Cubic LiCuBi from first principles

This crystal was modelled from LiMgBi (F-43m) by replacing Mg by Cu.

How was it computed?
The geometry is from PBEsol (GPAW, 550 eV cutoff) under symmetry constraints. Values from the machine-learned potential PET-OMat-S follow a separate relaxation.

Computing times, on virtual CPUs of a shared Intel Xeon server
Method | k-points | One run
PBEsol (GPAW) | 10×10×10 | 42 s on 2 CPUs
PET-OMat-S | n/a | under 1 s on 1 CPU
One run is the wall time to compute the 3-atom cell from scratch, at fixed geometry with those k-points, plus any analysis of its bands, orbitals and charges, which differs between methods.

PBEsol: This metal's shear constants change too much with the k-mesh or smearing to give. The Fermi velocity is from interpolated bands, which at times puts it 10 to 20% too low. The density of states is a broadened average over interpolated bands, and can be 20% or more from the value at the Fermi level itself.

Where are the atoms?
Cubic, F-43m (No. 216), with a = 6.264 Å
Li 4a (0, 0, 0)
Cu 4b (0, 0, 1/2)
Bi 4c (1/4, 1/4, 1/4)

What does the calculation predict?
Property | PBEsol | PET-OMat-S
Formation energy (eV/atom) | −0.019 | −0.009
Volume per atom (Å³) | 20.48 | 21.42
Bulk modulus (GPa) | 50 | n/a
Density of states at E_F (states/eV per atom) | 0.45 | n/a
Highest phonon at Γ (cm⁻¹) | 314 | 262
Mean Fermi velocity (10⁵ m/s) | 7.5 | n/a

It has no band gap in PBEsol, and the states at the Fermi level are mainly Bi p and Cu d. Local-orbital optB88-vdW in the program CP2K has no result, as it failed a test of convergence.

What is known of its stability?
At 0 K, PBEsol finds no imaginary vibration at the zone centre, though PET-OMat-S finds it unstable against strain.